Relaxed structures: Mg2Cd3SSe4

Films of Mg2Cd3SSe4 with (11-20) faces were cut to different thicknesses. Each has the bulk's composition, and bare surfaces. Indices refer to the conventional cell of the ordered crystal (R3m). The in-plane lattice was held at the bulk's, and all atoms relaxed.

Mg2Cd3SSe4 (R3m), relaxed in HSE06 (our DFT code):
{"group": "R3m", "cell": {"a": 4.251, "c": 52.109}, "sites": [["Cd", "3a", 0, 0, 0.3989], ["Cd", "3a", 0, 0, 0.5976], ["Cd", "3a", 0, 0, 0.8016], ["Mg", "3a", 0, 0, 0.2028], ["Mg", "3a", 0, 0, 0.999], ["S", "3a", 0, 0, 0.5487], ["Se", "3a", 0, 0, 0.1533], ["Se", "3a", 0, 0, 0.3479], ["Se", "3a", 0, 0, 0.7507], ["Se", "3a", 0, 0, 0.9495]]}

Mg2Cd3SSe4 (R3m), relaxed in PBEsol (our DFT code):
{"group": "R3m", "cell": {"a": 4.224, "c": 51.635}, "sites": [["Cd", "3a", 0, 0, 0.1985], ["Cd", "3a", 0, 0, 0.4025], ["Cd", "3a", 0, 0, 0.6009], ["Mg", "3a", 0, 0, 0.0009], ["Mg", "3a", 0, 0, 0.7971], ["S", "3a", 0, 0, 0.4514], ["Se", "3a", 0, 0, 0.0507], ["Se", "3a", 0, 0, 0.2493], ["Se", "3a", 0, 0, 0.6519], ["Se", "3a", 0, 0, 0.8469]]}

Mg2Cd3SSe4 (R3m), relaxed in LDA (SIESTA):
{"group": "R3m", "cell": {"a": 4.202, "c": 51.266}, "sites": [["Cd", "3a", 0, 0, 0.1985], ["Cd", "3a", 0, 0, 0.4027], ["Cd", "3a", 0, 0, 0.6007], ["Mg", "3a", 0, 0, 0.0008], ["Mg", "3a", 0, 0, 0.7969], ["S", "3a", 0, 0, 0.4515], ["Se", "3a", 0, 0, 0.0508], ["Se", "3a", 0, 0, 0.2493], ["Se", "3a", 0, 0, 0.6518], ["Se", "3a", 0, 0, 0.8469]]}

The (11-20) surface of Mg2Cd3SSe4 (R3m), 4.2 Å film, relaxed in HSE06 (our DFT code):
20
Lattice="17.542 0.0067 0 -1.0328 7.2898 0 0 0 15.1119" pbc="T T F"
Se 1.839 4.304 6.243
Se 12.228 5.608 6.213
Se 16.425 1.262 6.326
Se 9.069 2.659 6.25
S 5.035 7.091 6.606
Cd 14.098 0.558 7.218
Mg 6.858 1.949 7.23
Mg -0.319 3.456 7.233
Cd 9.929 4.921 7.188
Cd 2.741 6.495 7.292
Cd 3.258 2.85 7.82
Cd 10.445 1.276 7.924
Cd 13.581 4.203 7.894
Mg 6.342 5.594 7.881
Mg -0.836 7.101 7.878
S 5.551 3.446 8.505
Se 15.908 4.907 8.786
Se 2.355 0.659 8.869
Se 12.744 1.963 8.899
Se 8.552 6.304 8.861

The (11-20) surface of Mg2Cd3SSe4 (R3m), 4.2 Å film, relaxed in PBEsol (our DFT code):
20
Lattice="17.3841 0 0 -1.0263 7.2434 0 0 0 15.1119" pbc="T T F"
Se 8.98 2.683 6.244
Se 1.807 4.31 6.247
Se 12.116 5.567 6.214
Se 16.271 1.217 6.286
S 4.98 7.026 6.56
Cd 13.976 0.544 7.235
Cd 9.842 4.915 7.226
Mg 6.803 1.909 7.266
Mg -0.303 3.376 7.29
Cd 2.714 6.481 7.315
Cd 3.227 2.859 7.797
Mg 6.29 5.531 7.845
Mg -0.816 6.998 7.822
Cd 10.355 1.293 7.886
Cd 13.463 4.166 7.877
S 5.493 3.404 8.552
Se 15.758 4.839 8.826
Se 2.32 0.688 8.865
Se 12.629 1.945 8.898
Se 8.467 6.305 8.868

The (11-20) surface of Mg2Cd3SSe4 (R3m), 4.2 Å film, relaxed in r2SCAN (our DFT code):
20
Lattice="17.5258 0.0085 0 -1.0312 7.2778 0 0 0 15.1119" pbc="T T F"
Se 9.064 2.656 6.241
Se 1.833 4.301 6.237
Se 12.211 5.609 6.2
Se 16.402 1.262 6.328
S 5.032 7.077 6.604
Cd 14.08 0.559 7.236
Mg 6.86 1.944 7.233
Mg -0.318 3.448 7.238
Cd 9.928 4.909 7.202
Cd 2.742 6.483 7.305
Cd 3.257 2.844 7.807
Cd 10.444 1.27 7.91
Cd 13.565 4.198 7.876
Mg 6.344 5.583 7.879
Mg -0.834 7.086 7.874
S 5.547 3.438 8.508
Se 15.887 4.901 8.783
Se 2.349 0.663 8.875
Se 12.727 1.971 8.912
Se 8.549 6.295 8.871

The (11-20) surface of Mg2Cd3SSe4 (R3m), 4.2 Å film, relaxed in LDA (SIESTA):
20
Lattice="17.263 -0.0034 0 -1.0206 7.2032 0 0 0 15.1119" pbc="T T F"
Se 8.9 2.685 6.24
Se 12.036 5.518 6.197
Se 16.159 1.181 6.252
Se 1.737 4.358 6.265
S 4.93 7.007 6.516
Cd 13.896 0.508 7.267
Mg 6.755 1.898 7.323
Cd 9.795 4.88 7.274
Mg -0.269 3.268 7.393
Cd 2.703 6.498 7.36
Mg -0.78 6.87 7.719
Cd 10.305 1.279 7.838
Cd 3.213 2.897 7.752
Cd 13.386 4.109 7.845
Mg 6.244 5.499 7.789
S 5.44 3.406 8.595
Se 2.247 0.756 8.847
Se 12.547 1.916 8.915
Se 15.649 4.783 8.86
Se 8.39 6.287 8.872

The (11-20) surface of Mg2Cd3SSe4 (R3m), 6.3 Å film, relaxed in HSE06 (our DFT code):
30
Lattice="17.542 0.0067 0 -1.0328 7.2898 0 0 0 17.2239" pbc="T T F"
Se 9.11 2.52 6.288
Se 2.079 4.011 6.286
Se 12.395 5.452 6.267
Se 16.568 1.155 6.389
S 5.164 7.036 6.592
Cd 14.098 0.585 6.847
Mg -0.323 3.523 6.845
Cd 9.934 4.901 6.814
Mg 6.728 2.046 6.927
Cd 2.806 6.405 6.855
Mg 17.436 0.166 8.612
Se 2.457 0.5 8.612
Cd 10.032 1.609 8.612
Se 12.713 1.94 8.612
Cd 3.026 3.108 8.612
S 5.615 3.423 8.612
Cd 13.289 4.551 8.612
Se 15.98 4.882 8.612
Mg 6.021 5.925 8.612
Se 8.593 6.26 8.612
Mg 6.728 2.046 10.297
Cd 14.098 0.585 10.377
Mg -0.323 3.523 10.378
Cd 9.934 4.901 10.41
Cd 2.806 6.405 10.369
S 5.164 7.036 10.632
Se 16.568 1.155 10.834
Se 9.11 2.52 10.936
Se 2.079 4.011 10.938
Se 12.395 5.452 10.957

The (11-20) surface of Mg2Cd3SSe4 (R3m), 6.3 Å film, relaxed in PBEsol (our DFT code):
30
Lattice="17.3841 0 0 -1.0263 7.2434 0 0 0 17.2239" pbc="T T F"
Se 9.05 2.497 6.282
Se 2.081 3.978 6.283
Se 12.293 5.41 6.271
Se 16.413 1.12 6.371
S 5.122 6.974 6.571
Cd 13.969 0.568 6.906
Mg 6.665 2.032 6.938
Mg -0.322 3.491 6.861
Cd 9.861 4.855 6.868
Cd 2.787 6.35 6.91
Mg 17.253 0.167 8.612
Se 2.428 0.516 8.612
Cd 9.915 1.621 8.612
Se 12.575 1.947 8.612
Cd 2.98 3.112 8.612
S 5.545 3.408 8.612
Cd 13.149 4.541 8.612
Se 15.814 4.846 8.612
Mg 5.953 5.892 8.612
Se 8.517 6.238 8.612
Cd 13.969 0.568 10.318
Mg 6.665 2.032 10.286
Cd 2.787 6.35 10.314
Mg -0.322 3.491 10.363
Cd 9.861 4.855 10.356
S 5.122 6.974 10.653
Se 16.413 1.12 10.853
Se 9.05 2.497 10.941
Se 2.081 3.978 10.941
Se 12.293 5.41 10.953

The (11-20) surface of Mg2Cd3SSe4 (R3m), 6.3 Å film, relaxed in r2SCAN (our DFT code):
30
Lattice="17.5258 0.0085 0 -1.0312 7.2778 0 0 0 17.2239" pbc="T T F"
Se 9.1 2.517 6.279
Se 2.078 4.001 6.279
Se 12.393 5.442 6.261
Se 16.551 1.149 6.392
S 5.164 7.02 6.591
Mg -0.325 3.515 6.841
Cd 9.94 4.886 6.834
Cd 14.085 0.583 6.871
Mg 6.717 2.045 6.92
Cd 2.809 6.387 6.878
Mg 17.417 0.162 8.612
Se 2.448 0.509 8.612
Cd 10.005 1.623 8.612
Se 12.684 1.951 8.612
Cd 3.017 3.119 8.612
S 5.608 3.419 8.612
Cd 13.274 4.56 8.612
Se 15.968 4.871 8.612
Mg 6.022 5.913 8.612
Se 8.589 6.258 8.612
Mg 6.717 2.045 10.304
Cd 2.809 6.387 10.346
Cd 14.085 0.583 10.353
Mg -0.325 3.515 10.383
Cd 9.94 4.886 10.39
S 5.164 7.02 10.633
Se 16.551 1.149 10.832
Se 9.1 2.517 10.945
Se 2.078 4.001 10.945
Se 12.393 5.442 10.963

The (11-20) surface of Mg2Cd3SSe4 (R3m), 6.3 Å film, relaxed in LDA (SIESTA):
30
Lattice="17.263 -0.0034 0 -1.0206 7.2032 0 0 0 17.2239" pbc="T T F"
Se 9 2.458 6.279
Se 2.078 3.943 6.279
Se 12.226 5.363 6.262
Se 16.304 1.097 6.363
S 5.104 6.917 6.551
Cd 13.861 0.562 6.923
Mg 6.603 2.026 6.939
Mg -0.337 3.485 6.855
Cd 9.801 4.813 6.888
Cd 2.778 6.316 6.926
Mg 17.121 0.174 8.612
Se 2.409 0.525 8.612
Cd 9.843 1.617 8.612
Se 12.475 1.958 8.612
Cd 2.95 3.111 8.612
S 5.488 3.402 8.612
Cd 13.041 4.539 8.612
Se 15.684 4.83 8.612
Mg 5.902 5.871 8.612
Se 8.456 6.207 8.612
Cd 13.861 0.562 10.301
Mg 6.603 2.026 10.285
Cd 9.801 4.813 10.336
Cd 2.778 6.316 10.298
Mg -0.337 3.485 10.369
S 5.104 6.917 10.673
Se 16.304 1.097 10.861
Se 9 2.458 10.945
Se 2.078 3.943 10.945
Se 12.226 5.363 10.962

The (11-20) surface of Mg2Cd3SSe4 (R3m), 8.4 Å film, relaxed in HSE06 (our DFT code):
40
Lattice="17.542 0.0067 0 -1.0328 7.2898 0 0 0 19.3358" pbc="T T F"
Se 9.115 2.534 6.209
Se 2.073 4.037 6.207
Se 12.339 5.474 6.183
Se 16.592 1.146 6.352
S 5.149 7.027 6.642
Cd 14.157 0.529 6.935
Cd 9.931 4.874 6.929
Mg -0.259 3.47 6.973
Cd 2.802 6.374 6.986
Mg 6.819 1.993 7.086
Cd 10.174 1.518 8.377
Cd 3.12 3.044 8.402
Cd 13.343 4.477 8.39
Mg 17.483 0.109 8.493
Mg 6.026 5.874 8.569
Se 2.487 0.482 8.719
Se 12.796 1.894 8.679
S 5.655 3.388 8.691
Se 15.989 4.851 8.665
Se 8.589 6.228 8.7
Se 9.105 2.583 10.635
Se 1.971 4.127 10.617
S 5.138 7.033 10.645
Se 16.506 1.207 10.671
Se 12.28 5.539 10.656
Mg 6.542 2.229 10.767
Mg 16.966 3.753 10.842
Cd 13.86 0.832 10.945
Cd 2.604 6.689 10.934
Cd 9.657 5.163 10.959
Mg 6.302 5.638 12.25
Cd 3.318 2.729 12.35
Cd 10.447 1.23 12.407
Cd 13.64 4.173 12.401
Mg -0.775 7.115 12.363
S 5.666 3.383 12.694
Se 16.075 4.791 12.984
Se 2.59 0.393 13.129
Se 8.598 6.179 13.126
Se 12.855 1.829 13.153

The (11-20) surface of Mg2Cd3SSe4 (R3m), 8.4 Å film, relaxed in PBEsol (our DFT code):
40
Lattice="17.3841 0 0 -1.0263 7.2434 0 0 0 19.3358" pbc="T T F"
Se 9.055 2.521 6.209
Se 2.069 4.014 6.214
Se 12.225 5.437 6.196
Se 16.434 1.118 6.327
S 5.102 6.965 6.614
Cd 14.036 0.507 7.002
Mg -0.249 3.429 7.025
Cd 9.856 4.827 7.004
Mg 6.772 1.965 7.125
Cd 2.782 6.322 7.055
Cd 10.079 1.517 8.374
Cd 3.087 3.039 8.405
Cd 13.205 4.455 8.395
Mg 17.308 0.098 8.476
Mg 5.958 5.833 8.558
Se 2.462 0.495 8.741
Se 12.673 1.89 8.7
S 5.593 3.365 8.713
Se 15.823 4.812 8.693
Se 8.512 6.202 8.727
Se 16.336 1.19 10.643
Se 9.025 2.58 10.608
Se 1.949 4.117 10.595
Se 12.16 5.512 10.636
S 5.08 6.987 10.623
Mg 6.471 2.212 10.777
Cd 13.719 0.833 10.94
Mg 16.795 3.72 10.86
Cd 2.574 6.661 10.931
Cd 9.566 5.139 10.962
Mg 6.259 5.587 12.211
Cd 10.37 1.205 12.331
Cd 3.295 2.7 12.281
Cd 13.522 4.129 12.334
Mg -0.762 7.051 12.311
S 5.615 3.344 12.722
Se 15.921 4.739 13.009
Se 2.582 0.393 13.122
Se 12.739 1.816 13.139
Se 8.541 6.142 13.127

The (11-20) surface of Mg2Cd3SSe4 (R3m), 8.4 Å film, relaxed in r2SCAN (our DFT code):
40
Lattice="17.5258 0.0085 0 -1.0312 7.2778 0 0 0 19.3358" pbc="T T F"
Se 9.11 2.533 6.198
Se 2.07 4.031 6.197
Se 12.328 5.467 6.174
Se 16.575 1.139 6.358
S 5.145 7.011 6.643
Cd 14.147 0.52 6.966
Mg -0.26 3.462 6.967
Cd 9.935 4.858 6.96
Cd 2.801 6.355 7.016
Mg 6.815 1.99 7.077
Cd 10.161 1.524 8.37
Cd 3.118 3.049 8.395
Cd 13.329 4.48 8.384
Mg 17.465 0.107 8.5
Mg 6.021 5.863 8.572
Se 2.481 0.49 8.731
Se 12.778 1.901 8.691
S 5.652 3.382 8.688
Se 15.974 4.842 8.662
Se 8.58 6.225 8.709
Se 9.095 2.586 10.627
Se 1.965 4.129 10.605
Se 12.263 5.54 10.644
S 5.137 7.02 10.647
Se 16.49 1.203 10.674
Mg 6.537 2.224 10.763
Mg 16.949 3.746 10.836
Cd 2.602 6.688 10.941
Cd 13.844 0.841 10.951
Cd 9.646 5.163 10.966
Cd 3.316 2.716 12.32
Mg 6.299 5.629 12.259
Cd 10.451 1.219 12.376
Cd 13.631 4.159 12.37
Mg -0.775 7.101 12.368
S 5.66 3.372 12.693
Se 16.059 4.778 12.977
Se 2.586 0.392 13.139
Se 8.594 6.172 13.137
Se 12.844 1.828 13.162

The (11-20) surface of Mg2Cd3SSe4 (R3m), 8.4 Å film, relaxed in LDA (SIESTA):
40
Lattice="17.263 -0.0034 0 -1.0206 7.2032 0 0 0 19.3358" pbc="T T F"
Se 8.995 2.5 6.21
Se 2.068 3.992 6.217
Se 12.144 5.399 6.191
Se 16.316 1.09 6.314
S 5.072 6.911 6.58
Cd 13.929 0.496 7.049
Mg -0.25 3.404 7.037
Cd 9.799 4.787 7.06
Cd 2.77 6.294 7.098
Mg 6.718 1.947 7.155
Cd 10.01 1.509 8.368
Cd 3.071 3.038 8.409
Cd 13.113 4.436 8.387
Mg 17.182 0.088 8.46
Mg 5.91 5.799 8.533
Se 12.577 1.892 8.735
Se 15.708 4.778 8.718
Se 2.437 0.512 8.766
S 5.55 3.35 8.751
Se 8.447 6.174 8.758
Se 16.219 1.176 10.618
Se 8.957 2.572 10.578
Se 1.927 4.114 10.57
Se 12.067 5.494 10.601
S 5.04 6.951 10.585
Mg 6.42 2.197 10.803
Cd 13.623 0.834 10.949
Mg 16.671 3.69 10.876
Cd 2.561 6.639 10.927
Cd 9.5 5.11 10.968
Cd 3.28 2.692 12.238
Mg 6.208 5.549 12.181
Cd 10.31 1.185 12.276
Cd 13.418 4.098 12.286
Mg -0.76 7.005 12.298
S 5.582 3.31 12.756
Se 15.805 4.692 13.022
Se 2.578 0.391 13.119
Se 12.654 1.797 13.144
Se 8.484 6.101 13.126
